Relaxed structures: Ba3Mn2O8

In Ba3Mn2O8, every Ba atom was replaced by Ca or Sr. Each began in the structure of Ba3Mn2O8, and the atoms and the lattice relaxed within its symmetry.

Ca3Mn2O8 (R-3m), spin-polarized, unstable to distortion according to a learned potential, relaxed in PBEsol (VASP):
{"group": "R-3m", "cell": {"a": 5.391, "c": 18.95}, "sites": [["Ca", "3a", 0, 0, 0], ["Ca", "6c", 0, 0, 0.2001], ["Mn", "6c", 0, 0, 0.4048], ["O", "6c", 0, 0, 0.317], ["O", "18h", 0.0082, 0.5041, 0.7681]]}

Sr3Mn2O8 (R-3m), spin-polarized, relaxed in PBEsol (VASP):
{"group": "R-3m", "cell": {"a": 5.488, "c": 20.185}, "sites": [["Mn", "6c", 0, 0, 0.4063], ["O", "6c", 0, 0, 0.3236], ["O", "18h", 0.0013, 0.5006, 0.7687], ["Sr", "3a", 0, 0, 0], ["Sr", "6c", 0, 0, 0.2046]]}

Sr3Mn2O8 (R-3m), held on the lattice of Ba3Mn2O8, spin-polarized, relaxed in r2SCAN (VASP):
{"group": "R-3m", "cell": {"a": 5.717, "c": 21.437}, "sites": [["Mn", "6c", 0, 0, 0.4052], ["O", "6c", 0, 0, 0.3264], ["O", "18h", 0.0084, 0.5042, 0.2343], ["Sr", "3a", 0, 0, 0], ["Sr", "6c", 0, 0, 0.2094]]}

Sr3Mn2O8 (R-3m), held on the lattice of Ba3Mn2O8, spin-polarized, relaxed in PBEsol (VASP):
{"group": "R-3m", "cell": {"a": 5.658, "c": 21.247}, "sites": [["Mn", "6c", 0, 0, 0.4053], ["O", "6c", 0, 0, 0.3261], ["O", "18h", 0.0057, 0.5028, 0.2337], ["Sr", "3a", 0, 0, 0], ["Sr", "6c", 0, 0, 0.2089]]}
